Relaxed structures: Ti6Ni16Ge7

In Ti6Ni16Ge7, one Ti atom in 6 was replaced by Mn, Mo or Hf. All runs used one cell of 29 atoms, in which the atoms and the lattice relaxed.

Ti6Ni16Ge7 (Fm-3m), relaxed in PBEsol:
{"group": "Fm-3m", "cell": {"a": 11.255}, "sites": [["Ge", "4b", 0, 0, 0.5], ["Ge", "24d", 0, 0.25, 0.25], ["Ni", "32f", 0.1182, 0.1182, 0.3818], ["Ni", "32f", 0.1655, 0.1655, 0.1655], ["Ti", "24e", 0, 0, 0.2012]]}

Mn substituting for Ti in Ti6Ni16Ge7 (Fm-3m), 1 in 6, spin-polarized, relaxed in PBEsol:
{"group": "I4mm", "cell": {"a": 7.947, "c": 11.25}, "sites": [["Ge", "2a", 0, 0, 0.5003], ["Ge", "4b", 0, 0.5, 0.0005], ["Ge", "8c", 0.2488, 0.2488, 0.2506], ["Mn", "2a", 0, 0, 0.192], ["Ni", "8d", 0, 0.2364, 0.6188], ["Ni", "8d", 0, 0.237, 0.3824], ["Ni", "8d", 0, 0.3302, 0.1654], ["Ni", "8d", 0, 0.331, 0.8346], ["Ti", "2a", 0, 0, 0.7994], ["Ti", "8c", 0.1996, 0.1996, 0.9999]]}

Mo substituting for Ti in Ti6Ni16Ge7 (Fm-3m), 1 in 6, relaxed in PBEsol:
{"group": "I4mm", "cell": {"a": 7.948, "c": 11.247}, "sites": [["Ge", "2a", 0, 0, 0.5013], ["Ge", "4b", 0, 0.5, 0.4979], ["Ge", "8c", 0.247, 0.247, 0.2501], ["Mo", "2a", 0, 0, 0.1968], ["Ni", "8d", 0, 0.2349, 0.3821], ["Ni", "8d", 0, 0.2359, 0.6185], ["Ni", "8d", 0, 0.3284, 0.8345], ["Ni", "8d", 0, 0.3361, 0.1652], ["Ti", "2a", 0, 0, 0.7952], ["Ti", "8c", 0.2003, 0.2003, 0.0023]]}

Hf substituting for Ti in Ti6Ni16Ge7 (Fm-3m), 1 in 6, relaxed in PBEsol:
{"group": "I4mm", "cell": {"a": 7.997, "c": 11.257}, "sites": [["Ge", "2a", 0, 0, 0.5014], ["Ge", "4b", 0, 0.5, 0.4996], ["Ge", "8c", 0.2473, 0.2473, 0.2505], ["Hf", "2a", 0, 0, 0.8008], ["Ni", "8d", 0, 0.2356, 0.3823], ["Ni", "8d", 0, 0.2384, 0.6176], ["Ni", "8d", 0, 0.3311, 0.165], ["Ni", "8d", 0, 0.3336, 0.8334], ["Ti", "2a", 0, 0, 0.1994], ["Ti", "8c", 0.2035, 0.2035, 0.0009]]}
